Orthorhombic Ti3Ni4Ge2Si2 from first principles

The starting structure is a calculated one from the Open Quantum Materials Database.

We optimised the atoms and lattice with plane-wave r2SCAN in VASP, keeping the symmetry. We then ran AM05 (VASP) on the result. For comparison we relaxed it with PBEsol (GPAW) and the machine-learned potential SevenNet-0.

Computing times, on virtual CPUs of a shared Intel Xeon server
Method | k-points | One run
r2SCAN (VASP) | 8×8×8 | not given
r2SCAN (GPAW) | 8×8×8 | 14 min on 8 CPUs
PBEsol (GPAW) | 8×8×8 | 6 min on 8 CPUs
AM05 (VASP) | 8×8×8 | not given
MVS (VASP) | 8×8×8 | not given
SevenNet-0 | n/a | under 1 s on 1 CPU
One run is the wall time to compute the 11-atom cell from scratch, at fixed geometry with those k-points, plus any analysis of its bands, orbitals and charges, which differs between methods.

The properties listed below are for a state with no moment on Ni. The density of states is a broadened average over interpolated bands, and can be 20% or more from the value at the Fermi level itself. The k-mesh alone can make changes of about 3% in the density of states, so its trend here is hardly resolved.

The crystal is orthorhombic (Immm). Its primitive cell in POSCAR format:
Ti3Ni4Ge2Si2
1.0
0 -3.7301 0
-6.3337 0 0
3.1669 1.865 -6.1456
Si Ti Ni Ge
2 3 4 2
Direct
0.7863 0.7863 0.5726
0.2137 0.2137 0.4274
0 0 0
0.1265 0.6265 0.253
0.8735 0.3735 0.747
0.6814 0.9817 0.3628
0.3186 0.0183 0.6372
0.6814 0.3811 0.3628
0.3186 0.6189 0.6372
0.5 0.7005 0
0.5 0.2995 0

Method | Formation energy (eV/atom) | Volume per atom (Å³) | Bulk modulus (GPa) | Density of states within 0.4 eV of E_F (states/eV per atom)
r2SCAN | −0.738 | 13.20 | n/a | 0.51
PBEsol | −0.773 | 13.07 | n/a | 0.56
SevenNet-0 | −0.759 | 13.25 | 150 | n/a
AM05 | n/a | n/a | n/a | 0.57

It has no band gap in r2SCAN, and the states at the Fermi level are mainly Ti d and Ni d.

At 0 K, SevenNet-0 finds no imaginary vibration in a supercell of 44 atoms.